Computed properties of AuZn2SbO4 (P2/m)

This crystal was derived from AuCu2SbO4 (P2/m; itself made from PdCuO2 by substitution) by replacing Cu by Zn.

Structure relaxed by PBEsol in the program VASP. Also run on that structure: r2SCAN (VASP). Relaxed separately: the machine-learned potential MACE-MPA-0.

Computing times, on virtual CPUs of a shared server
Method | k-points | One run
PBEsol (VASP) | 8×7×8 | 3 min on 2 CPUs
r2SCAN (VASP) | 8×7×8 | 5.5 min on 8 CPUs
MACE-MPA-0 | n/a | under 1 s on 1 CPU
One run is the wall time to compute the 8-atom cell from scratch, at fixed geometry with those k-points, plus any analysis of its bands, orbitals and charges, which differs between methods.

A machine-learned potential finds that this structure, once disturbed, distorts and gains at least 9 meV per atom.

Property | Method and value
Band gap (eV) | PBEsol gives 0.13, r2SCAN gives 0.33
Formation energy (eV/atom) | PBEsol gives −0.818
Volume per atom (Å³) | PBEsol gives 13.76, MACE-MPA-0 gives 14.61

In GPAW, PBEsol gives a formation energy of −0.746 eV/atom.

At 0 K, MACE-MPA-0 finds it unstable, with imaginary vibration at the zone centre (down to 246i cm⁻¹).

The crystal is monoclinic (P2/m). Its primitive cell in JSON:
{"lattice_angstrom": [[4.4077, 0.0, -0.1811], [0.0, 5.6373, 0.0], [-0.1852, 0.0, 4.437]], "species": ["O", "O", "O", "O", "Zn", "Zn", "Sb", "Au"], "fractional": [[0.2345, 0.2631, 0.2616], [0.7655, 0.2631, 0.7384], [0.7655, 0.7369, 0.7384], [0.2345, 0.7369, 0.2616], [0.0, 0.0, 0.5], [0.0, 0.5, 0.0], [0.5, 0.0, 0.0], [0.5, 0.5, 0.5]]}

Zn has 4 O at 2.00 to 2.14 Å; Sb has 4 O at 2.27 Å; Au has 4 O at 2.02 Å.